Computed properties of HfZrTaNbSn2 (Aem2)

This crystal was built from HfZrNb2Sn2 (I4mm) by replacing 50% of the Nb by Ta in an ordered pattern, then rearranging the Ta and Nb atoms into a pattern of space group Aem2.

Method
Structure relaxed by r2SCAN in our DFT code. Also run on that structure: the hybrid HSE06 (our DFT code). Relaxed separately: PBEsol (our DFT code) and the machine-learned potential PET-OMAD-S.

Computing times, on virtual CPUs of a shared AMD EPYC server
Method | k-points | One run
r2SCAN (our DFT code) | 5×6×6 | 3.9 min on 1 CPU
r2SCAN (VASP) | 5×6×6 | not given
PBEsol (our DFT code) | 5×6×6 | 2.4 min on 1 CPU
mBEEF (VASP) | 5×6×6 | not given
r2SCAN+SOC (our DFT code) | 5×6×6 | 3.5 min on 6 CPUs
HSE06 (our DFT code) | 5×6×6 | 1.9 min on 12 CPUs
PET-OMAD-S | n/a | under 1 s on 1 CPU
One run is the wall time to compute the 12-atom cell from scratch, at fixed geometry with those k-points, plus any analysis of its bands, orbitals and charges, which differs between methods.

HSE06 tends to make a metal's bands too wide and its moments too large, so a GGA is often nearer to measurement. The density of states is a broadened average over interpolated bands, and can be 20% or more from the value at the Fermi level itself. The k-mesh alone can make changes of about 3% in the density of states, so its trend here is hardly resolved.

Structure
The crystal is orthorhombic (Aem2). Its primitive cell in extended XYZ format, in Å:
12
Lattice="4.0602 4.0549 0 4.0511 -4.0565 0 -2.0255 2.0282 -7.6715" pbc="T T T"
Zr 2.027 -2.026 -2.432
Zr 2.028 2.026 -2.432
Ta 2.028 0 -5.059
Ta 0.002 2.028 -5.059
Nb 2.032 4.055 -5.058
Nb 4.058 2.027 -5.058
Sn 4.057 0.001 -7.17
Sn 4.059 4.053 -7.17
Sn 4.056 -0.001 -2.929
Sn 0 0 -2.929
Hf 2.029 -2.025 -7.645
Hf 2.026 2.024 -7.645

Stability
At 0 K, PET-OMAD-S finds no imaginary vibration in a supercell of 48 atoms.

Properties
Property | Method and value
Formation energy (eV/atom) | r2SCAN gives −0.378, PBEsol gives −0.374, PET-OMAD-S gives −0.385
Volume per atom (Å³) | r2SCAN gives 21.03, PBEsol gives 20.51, PET-OMAD-S gives 20.56
Bulk modulus (GPa) | PET-OMAD-S gives 128
Density of states within 0.4 eV of E_F (states/eV per atom) | r2SCAN gives 0.53, HSE06 gives 0.42, PBEsol gives 0.58

It has no band gap in r2SCAN, and the states at the Fermi level are mainly Nb d, Zr d and Ta d. It has none in HSE06 either.